Computed properties of Y6Pd4MgGa (I4/mmm)

This crystal was modelled from Y3Pd2Al (P4/mmm) by replacing Al by Mg, then replacing 50% of the Mg by Ga in an ordered pattern.

Method
r2SCAN: meta-GGA DFT (our DFT code), gave the structure
HSE06: hybrid DFT (our DFT code), relaxed for itself
PBEsol: plane-wave DFT (our DFT code), relaxed for itself
SevenNet-l3i5: machine-learned potential, relaxed for itself

Computing times, on virtual CPUs of a shared AMD EPYC server
Method | k-points | One run
r2SCAN (our DFT code) | 6×6×6 | 65 s on 1 CPU
PBEsol (our DFT code) | 6×6×6 | 63 s on 1 CPU
LAK (VASP) | 6×6×6 | not given
HSE06 (our DFT code) | 6×6×6 | 43 s on 12 CPUs
HISS (our DFT code) | 6×6×6 | 39 s on 12 CPUs
SevenNet-l3i5 | n/a | under 1 s on 1 CPU
One run is the wall time to compute the 12-atom cell from scratch, at fixed geometry with those k-points, plus any analysis of its bands, orbitals and charges, which differs between methods.

r2SCAN: This metal's shear constants change too much with the k-mesh or smearing to give. HSE06 tends to make a metal's bands too wide and its moments too large, so a GGA is often nearer to measurement. The density of states is a broadened average over interpolated bands, and can be 20% or more from the value at the Fermi level itself.

Structure
data_Y6Pd4MgGa
_symmetry_space_group_name_H-M 'I4/mmm'
_symmetry_Int_Tables_number 139
_cell_length_a 4.988
_cell_length_b 4.988
_cell_length_c 21.801
_cell_angle_alpha 90
_cell_angle_beta 90
_cell_angle_gamma 90
loop_
_atom_site_label
_atom_site_fract_x
_atom_site_fract_y
_atom_site_fract_z
Ga1 0 0 0.5
Mg1 0 0 0
Y1 0 0.5 0.25
Y2 0 0.5 0.0918
Pd1 0 0 0.3281
Pd2 0 0 0.164

Stability
At 0 K, PBEsol finds no imaginary vibration at the zone centre.

Properties
Method | Formation energy (eV/atom) | Volume per atom (Å³) | Bulk modulus (GPa) | Density of states within 0.4 eV of E_F (states/eV per atom)
r2SCAN | −0.738 | 22.60 | 74 | 0.62
HSE06 | −0.824 | 22.77 | 71 | 0.51
PBEsol | −0.694 | 21.80 | 75 | 0.69
SevenNet-l3i5 | −0.711 | 22.82 | 69 | n/a

It has no band gap in r2SCAN. It has none in HSE06 or HISS either.